Cubic IrIn6Si2O8 from first principles

IrIn6Si2O8 was derived from IrIn6Ge2O8 (Fm-3m) by replacing Ge by Si.

How was it computed?
Structure relaxed by PBE in the program Quantum ESPRESSO. Relaxed separately: the machine-learned potential SevenNet-0.

Computing times, on virtual CPUs of a shared server
Method | k-points | One run
PBE (Quantum ESPRESSO) | 5×5×5 | 3.1 min on 8 CPUs
SCAN (VASP) | 5×5×5 | not given
SevenNet-0 | n/a | under 1 s on 1 CPU
One run is the wall time to compute the 17-atom cell from scratch, at fixed geometry with those k-points, plus any analysis of its bands, orbitals and charges, which differs between methods.

The density of states is a broadened average over interpolated bands, and can be 20% or more from the value at the Fermi level itself. The orbitals' densities at the program's own Fermi level add up to more than the PBE density of states. Two such values in three are over 10% too low, and some by half.

Where are the atoms?
The crystal is cubic (Fm-3m). Its primitive cell in fractional coordinates:
a, b, c = 7.165, 7.165, 7.165 Å; α, β, γ = 60°, 60°, 60°
O 0.3457 0.3457 0.3457
O 0.6543 0.6543 0.6543
O 0.3457 0.3457 0.9629
O 0.3457 0.9629 0.3457
O 0.6543 0.6543 0.0371
O 0.6543 0.0371 0.6543
O 0.9629 0.3457 0.3457
O 0.0371 0.6543 0.6543
Si 0.25 0.25 0.25
Si 0.75 0.75 0.75
In 0.7492 0.2508 0.2508
In 0.2508 0.7492 0.7492
In 0.2508 0.7492 0.2508
In 0.7492 0.2508 0.7492
In 0.2508 0.2508 0.7492
In 0.7492 0.7492 0.2508
Ir 0 0 0

What is known of its stability?
At 0 K, SevenNet-0 finds it unstable, with imaginary vibration at the zone centre (down to 25i cm⁻¹).

What does the calculation predict?
Property | PBE | SevenNet-0
Formation energy (eV/atom) | −1.573 | −1.623
Volume per atom (Å³) | 15.30 | 15.65
Bulk modulus (GPa) | n/a | 87
Density of states within 0.4 eV of E_F (states/eV per atom) | 0.14 | n/a

It has no band gap in PBE.